Relaxed structures: SiGe

In SiGe, every Ge atom was replaced by C or Sn. Each began in the structure of SiGe, and the atoms and the lattice relaxed within its symmetry.

SiGe (R-3m), relaxed in PBEsol (VASP):
{"group": "R-3m", "cell": {"a": 3.921, "c": 19.214}, "sites": [["Ge", "6c", 0, 0, 0.1891], ["Si", "6c", 0, 0, 0.3139]]}

SiGe (R-3m), relaxed in revTPSS (VASP):
{"group": "R-3m", "cell": {"a": 3.933, "c": 19.297}, "sites": [["Ge", "6c", 0, 0, 0.1893], ["Si", "6c", 0, 0, 0.3142]]}

SiSn (R-3m), relaxed in PBEsol (VASP):
{"group": "R-3m", "cell": {"a": 4.175, "c": 21.214}, "sites": [["Si", "6c", 0, 0, 0.3184], ["Sn", "6c", 0, 0, 0.1965]]}

SiSn (R-3m), relaxed in revTPSS (VASP):
{"group": "R-3m", "cell": {"a": 4.167, "c": 21.388}, "sites": [["Si", "6c", 0, 0, 0.3185], ["Sn", "6c", 0, 0, 0.1968]]}
